Relaxed structures: TiNbGe2

Biaxial strain was applied to TiNbGe2 in the (001) plane. Positive strain is tensile. Indices refer to the conventional cell of the ordered crystal (Cmmm). The atoms and the rest of the lattice relaxed, so that the only stress is the imposed one.

TiNbGe2 (Cmmm), relaxed in LAK (VASP):
{"group": "Cmmm", "cell": {"a": 3.695, "b": 4.792, "c": 7.675}, "sites": [["Ge", "4l", 0, 0.5, 0.2418], ["Nb", "2d", 0, 0, 0.5], ["Ti", "2a", 0, 0, 0]]}

TiNbGe2 (Cmmm), -0.5% biaxial strain in the (001) plane, relaxed in r2SCAN (VASP):
{"group": "Cmmm", "cell": {"a": 3.629, "b": 4.721, "c": 7.619}, "sites": [["Ge", "4l", 0, 0.5, 0.2433], ["Nb", "2d", 0, 0, 0.5], ["Ti", "2a", 0, 0, 0]]}

TiNbGe2 (Cmmm), -0.5% biaxial strain in the (001) plane, relaxed in PBEsol (Quantum ESPRESSO):
{"group": "Cmmm", "cell": {"a": 3.592, "b": 4.662, "c": 7.624}, "sites": [["Ge", "4l", 0, 0.5, 0.2426], ["Nb", "2d", 0, 0, 0.5], ["Ti", "2a", 0, 0, 0]]}

TiNbGe2 (Cmmm), -0.5% biaxial strain in the (001) plane, relaxed in PBE (VASP):
{"group": "Cmmm", "cell": {"a": 3.635, "b": 4.737, "c": 7.695}, "sites": [["Ge", "4l", 0, 0.5, 0.2433], ["Nb", "2d", 0, 0, 0.5], ["Ti", "2a", 0, 0, 0]]}

TiNbGe2 (Cmmm), -1% biaxial strain in the (001) plane, relaxed in r2SCAN (VASP):
{"group": "Cmmm", "cell": {"a": 3.611, "b": 4.697, "c": 7.655}, "sites": [["Ge", "4l", 0, 0.5, 0.2432], ["Nb", "2d", 0, 0, 0.5], ["Ti", "2a", 0, 0, 0]]}

TiNbGe2 (Cmmm), -1% biaxial strain in the (001) plane, relaxed in PBEsol (Quantum ESPRESSO):
{"group": "Cmmm", "cell": {"a": 3.573, "b": 4.638, "c": 7.662}, "sites": [["Ge", "4l", 0, 0.5, 0.2426], ["Nb", "2d", 0, 0, 0.5], ["Ti", "2a", 0, 0, 0]]}

TiNbGe2 (Cmmm), -1% biaxial strain in the (001) plane, relaxed in PBE (VASP):
{"group": "Cmmm", "cell": {"a": 3.617, "b": 4.713, "c": 7.733}, "sites": [["Ge", "4l", 0, 0.5, 0.2433], ["Nb", "2d", 0, 0, 0.5], ["Ti", "2a", 0, 0, 0]]}

TiNbGe2 (Cmmm), -1.5% biaxial strain in the (001) plane, relaxed in r2SCAN (VASP):
{"group": "Cmmm", "cell": {"a": 3.593, "b": 4.673, "c": 7.692}, "sites": [["Ge", "4l", 0, 0.5, 0.2432], ["Nb", "2d", 0, 0, 0.5], ["Ti", "2a", 0, 0, 0]]}

TiNbGe2 (Cmmm), -1.5% biaxial strain in the (001) plane, relaxed in PBEsol (Quantum ESPRESSO):
{"group": "Cmmm", "cell": {"a": 3.555, "b": 4.615, "c": 7.701}, "sites": [["Ge", "4l", 0, 0.5, 0.2426], ["Nb", "2d", 0, 0, 0.5], ["Ti", "2a", 0, 0, 0]]}

TiNbGe2 (Cmmm), -1.5% biaxial strain in the (001) plane, relaxed in PBE (VASP):
{"group": "Cmmm", "cell": {"a": 3.598, "b": 4.689, "c": 7.773}, "sites": [["Ge", "4l", 0, 0.5, 0.2432], ["Nb", "2d", 0, 0, 0.5], ["Ti", "2a", 0, 0, 0]]}

TiNbGe2 (Cmmm), -1.5% biaxial strain in the (001) plane, relaxed in LAK (VASP):
{"group": "Cmmm", "cell": {"a": 3.641, "b": 4.721, "c": 7.786}, "sites": [["Ge", "4l", 0, 0.5, 0.2418], ["Nb", "2d", 0, 0, 0.5], ["Ti", "2a", 0, 0, 0]]}

TiNbGe2 (Cmmm), -1.5% biaxial strain in the (001) plane, other dimensions held, relaxed in r2SCAN (VASP):
{"group": "Cmmm", "cell": {"a": 3.593, "b": 4.673, "c": 7.583}, "sites": [["Ge", "4l", 0, 0.5, 0.2428], ["Nb", "2d", 0, 0, 0.5], ["Ti", "2a", 0, 0, 0]]}

TiNbGe2 (Cmmm), -1.5% biaxial strain in the (001) plane, other dimensions held, relaxed in PBEsol (Quantum ESPRESSO):
{"group": "Cmmm", "cell": {"a": 3.555, "b": 4.615, "c": 7.585}, "sites": [["Ge", "4l", 0, 0.5, 0.2422], ["Nb", "2d", 0, 0, 0.5], ["Ti", "2a", 0, 0, 0]]}

TiNbGe2 (Cmmm), -1.5% biaxial strain in the (001) plane, other dimensions held, relaxed in PBE (VASP):
{"group": "Cmmm", "cell": {"a": 3.598, "b": 4.689, "c": 7.658}, "sites": [["Ge", "4l", 0, 0.5, 0.2428], ["Nb", "2d", 0, 0, 0.5], ["Ti", "2a", 0, 0, 0]]}
